Crystal record: HfNbVN3 (Cm)

HfNbVN3 was derived from TaNbVN3 (Cm; itself made from NbN by substitution) by replacing Ta by Hf.

r2SCAN: meta-GGA DFT (our DFT code), gave the structure
PBEsol: plane-wave DFT (our DFT code), relaxed for itself

Computing times, on virtual CPUs of a shared AMD EPYC server
Method | k-points | One run
r2SCAN (our DFT code) | 14×14×7 | 3.3 min on 1 CPU
PBEsol (our DFT code) | 14×14×7 | 1.7 min on 1 CPU
SCAN+rVV10 (VASP) | 14×14×7 | not given
r2SCAN+SOC (our DFT code) | 14×14×7 | 1.9 min on 4 CPUs
HSE06 (our DFT code) | 11×11×6 | 51 s on 6 CPUs
HSE12s (our DFT code) | 11×11×6 | 2.4 min on 6 CPUs
PBEsol+DMFT (w2dynamics) | 12×12×6 | not given
One run is the wall time to compute the 6-atom cell from scratch, at fixed geometry with those k-points, plus any analysis of its bands, orbitals and charges, which differs between methods. DMFT's k-points and times are for primitive cells, which can have fewer atoms, and one run covers its bands and all the iterations of its loop.

The plasma energy is the unscreened one, from the bands' slopes on the Fermi surface, which was sampled on a fine grid of its own, and not on the k-mesh. It is not the plasmon's energy, which is shifted by transitions between bands. Among metals that have been measured, Drude fits to optical data mostly come within 10% of such values for simple and noble metals. They are up to about 40% lower for transition metals and their compounds, and lower still for strongly correlated ones. The mean over directions is a root mean square. Spin-orbit coupling can matter with Hf: in tests on metals with 5d elements, it lowered the plasma energy by 5% typically and 17% at most. The resistivity is only the part that phonons cause in a perfect, ordered crystal, by the Boltzmann equation with harmonic phonons and no thermal expansion. In tests, half of 74 compounds measured 1.1 to 2 times r2SCAN's value, or 1.2 to 2.1 times PBEsol's, in part from their defects. A quarter measured more, carbides often several times as much, and a few about a third less than was computed. Spin-orbit coupling is left out, and can matter with Hf: in tests with Ta, W, Re, Ir and Pt, leaving it out put the resistivity 4 to 36% low. The mean over directions is the inverse of the mean conductivity, and is near a polycrystal's value.

Monoclinic, Cm (No. 8), with a = 7.559 Å, b = 2.949 Å, c = 5.803 Å, β = 103.1°
N 2a (0.449, 0, 0.123), 2a (0.107, 0, 0.766), 2a (0.777, 0, 0.446)
V 2a (0.054, 0, 0.392)
Nb 2a (0.389, 0, 0.708)
Hf 2a (0.724, 0, 0.065)

At 0 K, r2SCAN finds no imaginary vibration in a supercell of 300 atoms.

Formation energy (eV/atom): r2SCAN gives −1.319, PBEsol gives −1.319
Volume per atom (Å³): r2SCAN gives 10.50, PBEsol gives 10.30
Resistivity from phonons at 300 K (mean over directions), in μΩ cm: r2SCAN gives 53.0, PBEsol gives 38.8
Drude plasma energy (mean over directions), in eV: r2SCAN gives 2.98, PBEsol gives 2.95

It has no band gap in r2SCAN, and the states at the Fermi level are mainly V d and Nb d. It has none in HSE06 or HSE12s either. Dynamical mean-field theory (PBEsol+DMFT in w2dynamics; U = 3.1 eV and J = 0.48 eV on Nb d; U = 5.8 eV and J = 0.64 eV on V d; a static U of 6 eV on N p) describes the paramagnet at 600 K. Such results depend on U and J, and some true Mott insulators stay metals. The paramagnet is a Fermi liquid. It has a mass enhancement of 1.3 and no large unscreened d moment.